Relaxed structures: NiNb2O6

The Ni and Nb atoms of NiNb2O6 were arranged in different patterns on the sites that they share. All patterns used one cell of 18 atoms with 6 of these sites, and the atoms and the lattice relaxed.

NiNb2O6 (Cmmm), spin-polarized, not the ground state, relaxed in HSE06 (VASP):
{"group": "Cmmm", "cell": {"a": 6.567, "b": 6.682, "c": 9.244}, "sites": [["Nb", "2a", 0, 0, 0], ["Nb", "2c", 0, 0.5, 0.5], ["Nb", "4k", 0, 0, 0.3244], ["Ni", "4l", 0, 0.5, 0.1587], ["O", "4g", 0.2107, 0.5, 0], ["O", "4j", 0, 0.198, 0.5], ["O", "8n", 0, 0.1896, 0.173], ["O", "8o", 0.2015, 0.5, 0.3447]]}

NiNb2O6 (P42/mnm), spin-polarized, unstable to distortion according to a learned potential, relaxed in HSE06 (VASP):
{"group": "P4_2/mnm", "cell": {"a": 4.724, "c": 9.055}, "sites": [["Nb", "4e", 0, 0, 0.1688], ["Ni", "2b", 0, 0, 0.5], ["O", "4g", 0.1886, 0.8114, 0], ["O", "8j", 0.2029, 0.7971, 0.325]]}

NiNb2O6 (P42/mnm), spin-polarized, unstable to distortion according to a learned potential, relaxed in r2SCAN (VASP):
{"group": "P4_2/mnm", "cell": {"a": 4.727, "c": 9.07}, "sites": [["Nb", "4e", 0, 0, 0.1687], ["Ni", "2b", 0, 0, 0.5], ["O", "4g", 0.1914, 0.8086, 0], ["O", "8j", 0.2021, 0.7979, 0.3273]]}

NiNb2O6 (P-421m), spin-polarized, relaxed in PBEsol (Quantum ESPRESSO):
{"group": "P-42_1m", "cell": {"a": 4.714, "c": 9.025}, "sites": [["Nb", "2c", 0, 0.5, 0.09], ["Nb", "2c", 0, 0.5, 0.7241], ["Ni", "2c", 0, 0.5, 0.4193], ["O", "4e", 0.1974, 0.6974, 0.9189], ["O", "4e", 0.2032, 0.7032, 0.24], ["O", "4e", 0.2078, 0.7078, 0.5897]]}

NiNb2O6 (P-421m), spin-polarized, relaxed in r2SCAN (VASP):
{"group": "P-42_1m", "cell": {"a": 4.72, "c": 9.156}, "sites": [["Nb", "2c", 0, 0.5, 0.0889], ["Nb", "2c", 0, 0.5, 0.725], ["Ni", "2c", 0, 0.5, 0.4164], ["O", "4e", 0.1978, 0.6977, 0.9199], ["O", "4e", 0.2026, 0.7026, 0.2378], ["O", "4e", 0.2039, 0.7039, 0.5912]]}
